MnVO3F2 (P21/m)

The starting structure is that of CuWO3F2 (P21/m), with Cu replaced by Mn, and W replaced by V.

Method
VASP relaxed the atoms and the lattice in PBE+U, with PBE PAW potentials (O, F, V_pv, Mn_pv), a 520 eV cutoff, Gaussian smearing of 0.05 eV, U = 3.25 eV on V d, U = 3.9 eV on Mn d and 7×2×4 k-points along the computed cell's own vectors. r2SCAN was run once at that geometry, with no U, from the same starting spins. The spins are collinear and spin–orbit coupling is left out, so no moment has an orbital part. An atom's moment is the part within a sphere round it, so the atoms' moments needn't add up to the cell's. In a test, such moments on V to Ni lay typically 0.2 to 0.4 μB from measured ordered moments. In a test, a search of spin orders like the one below ended with antiparallel spins for three in four known antiferromagnets, and with parallel ones for seven in eight ferromagnets.

Computing times, on virtual CPUs of a shared Intel Xeon server
Method | k-points | Work | Runs | Total CPU time
PBE+U (VASP) | 7×2×4 | 1 cell of 14 atoms, relaxed | 9 | 7.4 h
r2SCAN (VASP) | 7×2×4 | 1 cell of 14 atoms, fixed geometry | 1 | 59 min
A total includes any relaxation, mostly from another method's geometry, and further runs for band edges, spin states, other properties or references, whose cells and meshes can differ.

The atoms moved far, or the cell changed much in shape, as it relaxed. So its bonds may not be those of the starting structure. The PBE+U formation energy is against the pure elements, each relaxed by the same method but with no U on V or Mn. It includes the fitted corrections of Wang et al. (2021) that the Materials Project uses: −0.687 eV for each O, −0.462 eV for each F, −1.700 eV for each V and −1.668 eV for each Mn. In a test on known compounds, such values lay typically 0.05 eV per atom from measured enthalpies, and over 0.18 in one case of ten. It doesn't show whether the crystal is stable against other compounds.

Structure
The crystal is monoclinic (P21/m). Its 14-atom cell in POSCAR format:
MnVO3F2
1.0
3.2334 0 -0.04
0 11.1244 0
-1.2821 0 5.4133
O F V Mn
6 4 2 2
Direct
0.1019 0.6273 0.741
0.8981 0.3727 0.259
0.8981 0.1273 0.259
0.2572 0.25 0.9211
0.7428 0.75 0.0789
0.1019 0.8727 0.741
0.3582 0.9241 0.3234
0.6418 0.0759 0.6766
0.6418 0.4241 0.6766
0.3582 0.5759 0.3234
0.8196 0.25 0.0735
0.1804 0.75 0.9265
0 0.5 0.5
0 0 0.5

Spin moments in μB, in the same order of atoms:
PBE+U: −0.04 −0.04 −0.04 0.00 0.00 −0.04 0.02 0.02 0.02 0.02 0.08 0.08 3.83 3.83
r2SCAN: −0.02 −0.02 −0.02 0.00 0.00 −0.02 0.04 0.04 0.04 0.04 0.09 0.09 3.73 3.73

Results
Property | Method and value
Net spin moment of the 14-atom cell | PBE+U gives 8.00 μB, r2SCAN gives 8.00 μB
Formation energy | PBE+U gives −2.425 eV/atom
Volume | PBE+U gives 13.87 Å³ per atom

In PBE+U the state given has parallel spins, and a gap at the computed k-points. Its spins started with sizes of 3 μB on V and 5 μB on Mn. The crystal was first relaxed from a start with parallel spins, and two other patterns of signs were then tried at that geometry. The first state is the one given. The nearest other had antiparallel spins that cancel, and lay within 1 meV per atom of Mn of it, above or below. So small a difference leaves the true order open. The relaxation kept the symmetry of the atoms and their starting spins. Any distortions of under 0.02 Å were then averaged out.